Crystal record: Ba2VO3 (C2/m)

This crystal was built from Ca2VO3 (P-3m1) by replacing Ca by Sr, then replacing Sr by Ba.

Structure relaxed by PBEsol in our DFT code. Also run on that structure: the hybrid HSE06 (VASP) and rMS-RPBEl (VASP). Relaxed separately: the machine-learned potential PET-OMat-S.

Computing times, on virtual CPUs of a shared AMD EPYC server
Method | k-points | One run
PBEsol (our DFT code) | 8×5×3 | 59 s on 1 CPU
rMS-RPBEl (VASP) | 8×5×3 | not given
r2SCAN (Quantum ESPRESSO) | 8×5×3 | not given
HISS (our DFT code) | 5×3×2 | 90 s on 2 CPUs
HSE06 (VASP) | 4×3×2 | not given
PET-OMat-S | n/a | under 1 s on 1 CPU
PBEsol+DMFT (w2dynamics) | 12×12×4 | not given
One run is the wall time to compute the 12-atom cell from scratch, at fixed geometry with those k-points, plus any analysis of its bands, orbitals and charges, which differs between methods. Semilocal runs correct the energies, forces and stresses of HISS (our DFT code) for a coarse k-mesh, and a single run's time leaves them out. DMFT's k-points and times are for primitive cells, which can have fewer atoms, and one run covers its bands and all the iterations of its loop.

The relaxed crystal lies within 0.1 Å of the higher symmetry P-3m1. In a test of crystals so near a higher symmetry, about one in twenty had stopped over 1 meV per atom short of its minimum. rMS-RPBEl is a regularised meta-GGA “made simple”, meant for molecules on metals. rMS-RPBEl typically makes a semiconductor's gap 0.8 eV too narrow. Bulk Ba2VO3 was computed with one antiparallel order, which can lower its symmetry. At its relaxed geometry under PBEsol, the parallel order ends about 115 meV per magnetic atom higher, and no other order was tried.

Property | Method and value
Band gap (eV) | PBEsol gives 0.02, HSE06 gives 1.32, rMS-RPBEl gives 0.36
Formation energy (eV/atom) | PBEsol gives −2.145
Volume per atom (Å³) | PBEsol gives 15.52, PET-OMat-S gives 17.36
Bulk modulus (GPa) | PBEsol gives 106, PET-OMat-S gives 85
Shear modulus (GPa) | PBEsol gives 54, PET-OMat-S gives 46
Debye temperature from elasticity (K) | PBEsol gives 380, PET-OMat-S gives 355

The hybrid HISS in our DFT code disagrees on the band gap, giving 2.69 eV. Dynamical mean-field theory (PBEsol+DMFT in w2dynamics; U = 5.8 eV and J = 0.64 eV on V d; a static U of 8 eV on O p) describes the paramagnet at 600 K. Such results depend on U and J, and a gap is typically 0.6 eV off. The paramagnet is an insulator, whose states are 88% V d just below the gap and 20% just above. It has a gap of about 2.1 eV and unscreened d moments of up to 2.9 μB.

At 0 K, PBEsol finds no imaginary vibration at the zone centre.

The crystal is monoclinic (C2/m). Its 12-atom cell in fractional coordinates:
a, b, c = 3.516, 6.039, 8.769 Å; α, β, γ = 90.18°, 90°, 90°
O 0 0 0.5
O 0 0.3344 0.8941
O 0.5 0.1656 0.1059
O 0.5 0.5 0.5
O 0.5 0.8344 0.8941
O 0 0.6656 0.1059
Ba 0 0.3341 0.3067
Ba 0.5 0.1659 0.6933
Ba 0.5 0.8341 0.3067
Ba 0 0.6659 0.6933
V 0 0 0
V 0.5 0.5 0

Ba has 6 O at 2.64 to 2.69 Å; V has 6 O at 2.22 to 2.23 Å.